Relaxed structures: Pb6SeTe5

A uniaxial stress strained Pb6SeTe5 along [11-20]. Positive strain is tensile. Indices refer to the conventional cell of the ordered crystal (P-3m1). On the cubic axes of the simpler crystal in which Se and Te aren't told apart, [11-20] is of the type <110>. The atoms and the rest of the lattice relaxed, so that the only stress is the imposed one.

Pb6SeTe5 (P-3m1), -2% uniaxial strain along [11-20], relaxed in r2SCAN (VASP):
{"group": "C2/m", "cell": {"a": 7.967, "b": 4.488, "c": 22.624, "beta": 90.62}, "sites": [["Pb", "4i", 0.0009, 0, 0.7451], ["Pb", "4i", 0.1652, 0.5, 0.4253], ["Pb", "4i", 0.1669, 0.5, 0.915], ["Se", "2c", 0, 0, 0.5], ["Te", "2a", 0, 0, 0], ["Te", "4i", 0.1664, 0.5, 0.1698], ["Te", "4i", 0.1672, 0.5, 0.6601]]}

Pb6SeTe5 (P-3m1), -2% uniaxial strain along [11-20], relaxed in PBEsol (VASP):
{"group": "C2/m", "cell": {"a": 7.855, "b": 4.425, "c": 22.338, "beta": 90.66}, "sites": [["Pb", "4i", 0.0005, 0, 0.7449], ["Pb", "4i", 0.1658, 0.5, 0.4255], ["Pb", "4i", 0.1668, 0.5, 0.915], ["Se", "2c", 0, 0, 0.5], ["Te", "2a", 0, 0, 0], ["Te", "4i", 0.1665, 0.5, 0.1698], ["Te", "4i", 0.167, 0.5, 0.66]]}

Pb6SeTe5 (P-3m1), -1% uniaxial strain along [11-20], relaxed in r2SCAN (VASP):
{"group": "C2/m", "cell": {"a": 7.949, "b": 4.534, "c": 22.532, "beta": 90.31}, "sites": [["Pb", "4i", 0.0004, 0, 0.745], ["Pb", "4i", 0.166, 0.5, 0.4253], ["Pb", "4i", 0.1668, 0.5, 0.915], ["Se", "2c", 0, 0, 0.5], ["Te", "2a", 0, 0, 0], ["Te", "4i", 0.1665, 0.5, 0.1699], ["Te", "4i", 0.1669, 0.5, 0.6601]]}

Pb6SeTe5 (P-3m1), -1% uniaxial strain along [11-20], relaxed in PBEsol (VASP):
{"group": "C2/m", "cell": {"a": 7.837, "b": 4.47, "c": 22.242, "beta": 90.33}, "sites": [["Pb", "4i", 0.0002, 0, 0.7449], ["Pb", "4i", 0.1662, 0.5, 0.4256], ["Pb", "4i", 0.1667, 0.5, 0.915], ["Se", "2c", 0, 0, 0.5], ["Te", "2a", 0, 0, 0], ["Te", "4i", 0.1666, 0.5, 0.1699], ["Te", "4i", 0.1668, 0.5, 0.66]]}

Pb6SeTe5 (P-3m1), +1% uniaxial strain along [11-20], relaxed in r2SCAN (VASP):
{"group": "C2/m", "cell": {"a": 7.914, "b": 4.625, "c": 22.352, "beta": 90.3}, "sites": [["Pb", "4i", 0.0004, 0, 0.745], ["Pb", "4i", 0.1665, 0.5, 0.085], ["Pb", "4i", 0.1674, 0.5, 0.5746], ["Se", "2c", 0, 0, 0.5], ["Te", "2a", 0, 0, 0], ["Te", "4i", 0.1664, 0.5, 0.34], ["Te", "4i", 0.1668, 0.5, 0.8301]]}

Pb6SeTe5 (P-3m1), +1% uniaxial strain along [11-20], relaxed in PBEsol (VASP):
{"group": "C2/m", "cell": {"a": 7.802, "b": 4.561, "c": 22.053, "beta": 90.33}, "sites": [["Pb", "4i", 0.0003, 0, 0.7448], ["Pb", "4i", 0.1666, 0.5, 0.0851], ["Pb", "4i", 0.1671, 0.5, 0.5743], ["Se", "2c", 0, 0, 0.5], ["Te", "2a", 0, 0, 0], ["Te", "4i", 0.1665, 0.5, 0.3401], ["Te", "4i", 0.1668, 0.5, 0.8301]]}

Pb6SeTe5 (P-3m1), +2% uniaxial strain along [11-20], relaxed in r2SCAN (VASP):
{"group": "C2/m", "cell": {"a": 7.897, "b": 4.671, "c": 22.264, "beta": 90.59}, "sites": [["Pb", "4i", 0.0009, 0, 0.7449], ["Pb", "4i", 0.1664, 0.5, 0.085], ["Pb", "4i", 0.1682, 0.5, 0.5745], ["Se", "2c", 0, 0, 0.5], ["Te", "2a", 0, 0, 0], ["Te", "4i", 0.1661, 0.5, 0.34], ["Te", "4i", 0.1669, 0.5, 0.8301]]}

Pb6SeTe5 (P-3m1), +2% uniaxial strain along [11-20], relaxed in PBEsol (VASP):
{"group": "C2/m", "cell": {"a": 7.785, "b": 4.606, "c": 21.963, "beta": 90.65}, "sites": [["Pb", "4i", 0.0006, 0, 0.7448], ["Pb", "4i", 0.1665, 0.5, 0.0851], ["Pb", "4i", 0.1676, 0.5, 0.5742], ["Se", "2c", 0, 0, 0.5], ["Te", "2a", 0, 0, 0], ["Te", "4i", 0.1663, 0.5, 0.3401], ["Te", "4i", 0.1669, 0.5, 0.8301]]}

Pb6SeTe5 (P-3m1), +2% uniaxial strain along [11-20], other dimensions held, relaxed in r2SCAN (VASP):
{"group": "C2/m", "cell": {"a": 7.932, "b": 4.671, "c": 22.45, "beta": 90.0}, "sites": [["Pb", "4i", 0.0008, 0, 0.745], ["Pb", "4i", 0.1664, 0.5, 0.085], ["Pb", "4i", 0.1683, 0.5, 0.5746], ["Se", "2c", 0, 0, 0.5], ["Te", "2a", 0, 0, 0], ["Te", "4i", 0.166, 0.5, 0.34], ["Te", "4i", 0.167, 0.5, 0.8301]]}

Pb6SeTe5 (P-3m1), +2% uniaxial strain along [11-20], other dimensions held, relaxed in PBEsol (VASP):
{"group": "C2/m", "cell": {"a": 7.821, "b": 4.606, "c": 22.161, "beta": 90.0}, "sites": [["Pb", "4i", 0.0004, 0, 0.7449], ["Pb", "4i", 0.1666, 0.5, 0.085], ["Pb", "4i", 0.1676, 0.5, 0.5744], ["Se", "2c", 0, 0, 0.5], ["Te", "2a", 0, 0, 0], ["Te", "4i", 0.1662, 0.5, 0.34], ["Te", "4i", 0.1669, 0.5, 0.8301]]}
